Relaxed structures: La2Zr2O7

In La2Zr2O7, one O atom in 28 (next to 4 La) was replaced by C, Si or Ge. All runs used one cell of 44 atoms, in which the atoms and the lattice relaxed.

La2Zr2O7 (Fd-3m), relaxed in r2SCAN+rVV10:
{"group": "Fd-3m", "origin": 2, "cell": {"a": 10.785}, "sites": [["La", "16c", 0, 0, 0], ["O", "8a", 0.125, 0.125, 0.125], ["O", "48f", 0.0819, 0.375, 0.875], ["Zr", "16d", 0, 0, 0.5]]}

C substituting for O (next to 4 La) in La2Zr2O7 (Fd-3m), 1 in 28, spin-polarized, relaxed in r2SCAN:
{"group": "P-4m2", "cell": {"a": 7.67, "c": 10.83}, "sites": [["C", "1a", 0, 0, 0], ["La", "4j", 0, 0.2552, 0.8709], ["La", "4k", 0.2515, 0.5, 0.6239], ["O", "1c", 0.5, 0.5, 0.5], ["O", "2e", 0, 0, 0.2941], ["O", "2f", 0.5, 0.5, 0.2084], ["O", "2g", 0, 0.5, 0.043], ["O", "2g", 0, 0.5, 0.4559], ["O", "2g", 0, 0.5, 0.7474], ["O", "4h", 0.2966, 0.2966, 0], ["O", "4i", 0.2066, 0.2066, 0.5], ["O", "8l", 0.2075, 0.2931, 0.2507], ["Zr", "4j", 0, 0.2501, 0.3748], ["Zr", "4k", 0.2504, 0.5, 0.1247]]}

C substituting for O (next to 4 La) in La2Zr2O7 (Fd-3m), 1 in 28, spin-polarized, relaxed in PBEsol:
{"group": "P-4m2", "cell": {"a": 7.613, "c": 10.753}, "sites": [["C", "1a", 0, 0, 0], ["La", "4j", 0, 0.2545, 0.8711], ["La", "4k", 0.2515, 0.5, 0.6242], ["O", "1c", 0.5, 0.5, 0.5], ["O", "2e", 0, 0, 0.2927], ["O", "2f", 0.5, 0.5, 0.2098], ["O", "2g", 0, 0.5, 0.042], ["O", "2g", 0, 0.5, 0.4572], ["O", "2g", 0, 0.5, 0.7479], ["O", "4h", 0.2951, 0.2951, 0], ["O", "4i", 0.2078, 0.2078, 0.5], ["O", "8l", 0.2088, 0.2918, 0.2507], ["Zr", "4j", 0, 0.2502, 0.3747], ["Zr", "4k", 0.2503, 0.5, 0.1247]]}

C substituting for O (next to 4 La) in La2Zr2O7 (Fd-3m), 1 in 28, spin-polarized, relaxed in r2SCAN+rVV10:
{"group": "P-4m2", "cell": {"a": 7.649, "c": 10.801}, "sites": [["C", "1a", 0, 0, 0], ["La", "4j", 0, 0.2551, 0.871], ["La", "4k", 0.2515, 0.5, 0.624], ["O", "1c", 0.5, 0.5, 0.5], ["O", "2e", 0, 0, 0.2937], ["O", "2f", 0.5, 0.5, 0.2088], ["O", "2g", 0, 0.5, 0.0427], ["O", "2g", 0, 0.5, 0.4562], ["O", "2g", 0, 0.5, 0.7474], ["O", "4h", 0.2961, 0.2961, 0], ["O", "4i", 0.2069, 0.2069, 0.5], ["O", "8l", 0.2079, 0.2927, 0.2507], ["Zr", "4j", 0, 0.2501, 0.3747], ["Zr", "4k", 0.2504, 0.5, 0.1248]]}

C substituting for O (next to 4 La) in La2Zr2O7 (Fd-3m), 1 in 28, spin-polarized, relaxed in HSE06:
{"group": "P-4m2", "cell": {"a": 7.648, "c": 10.799}, "sites": [["C", "1a", 0, 0, 0], ["La", "4j", 0, 0.255, 0.8704], ["La", "4k", 0.2517, 0.5, 0.6241], ["O", "1c", 0.5, 0.5, 0.5], ["O", "2e", 0, 0, 0.294], ["O", "2f", 0.5, 0.5, 0.2087], ["O", "2g", 0, 0.5, 0.0434], ["O", "2g", 0, 0.5, 0.4552], ["O", "2g", 0, 0.5, 0.7473], ["O", "4h", 0.2971, 0.2971, 0], ["O", "4i", 0.2063, 0.2063, 0.5], ["O", "8l", 0.2075, 0.2929, 0.2506], ["Zr", "4j", 0, 0.2501, 0.3747], ["Zr", "4k", 0.2504, 0.5, 0.1246]]}
